LiAg2Al (Pm-3m)

LiAg2Al was modelled from LiAg2Al (Fm-3m) by rearranging the Li and Al atoms into a pattern of space group Pm-3m.

The geometry is from r2SCAN (VASP, 520 eV cutoff) under symmetry constraints. Values from PBE (Quantum ESPRESSO) and the machine-learned potential PET-MAD-S 1.6 follow a separate relaxation.

Computing times, on virtual CPUs of a shared server
Method | k-points | One run
r2SCAN (VASP) | 5×5×5 | not given
r2SCAN (GPAW) | 5×5×5 | 7.2 min on 8 CPUs
PBE (Quantum ESPRESSO) | 5×5×5 | not given
TPSS (VASP) | 5×5×5 | not given
PET-MAD-S 1.6 | n/a | under 1 s on 1 CPU
One run is the wall time to compute the 16-atom cell from scratch, at fixed geometry with those k-points, plus any analysis of its bands, orbitals and charges, which differs between methods.

The density of states is a broadened average over interpolated bands, and can be 20% or more from the value at the Fermi level itself. The orbitals' densities at the program's own Fermi level add up to more than the r2SCAN density of states. Two such values in three are over 10% too low, and some by half.

The crystal is cubic (Pm-3m). Its primitive cell in POSCAR format:
LiAg2Al
1.0
-6.2787 0 0
0 0 6.2787
0 6.2787 0
Li Al Ag
4 4 8
Direct
0 0 0
0 0.5 0.5
0.5 0 0.5
0 0 0.5
0.5 0.5 0
0.5 0.5 0.5
0.5 0 0
0 0.5 0
0.7519 0.2481 0.2519
0.7519 0.7519 0.7481
0.2481 0.2481 0.7481
0.2481 0.7519 0.2519
0.2481 0.7519 0.7481
0.2481 0.2481 0.2519
0.7519 0.7519 0.2519
0.7519 0.2481 0.7481

Property | r2SCAN | PBE | PET-MAD-S 1.6
Formation energy (eV/atom) | −0.168 | −0.200 | −0.169
Volume per atom (Å³) | 15.47 | 15.95 | 15.63
Bulk modulus (GPa) | n/a | n/a | 72
Density of states within 0.4 eV of E_F (states/eV per atom) | 0.28 | 0.30 | n/a

It has no band gap in r2SCAN. With 7×7×7 k-points in place of 5×5×5, r2SCAN gives a density of states within 0.4 eV of E_F of 0.24 states/eV per atom.

At 0 K, PET-MAD-S 1.6 finds no imaginary vibration at the zone centre. In r2SCAN another ordering, of space group Fm-3m, lies 68 meV/atom lower.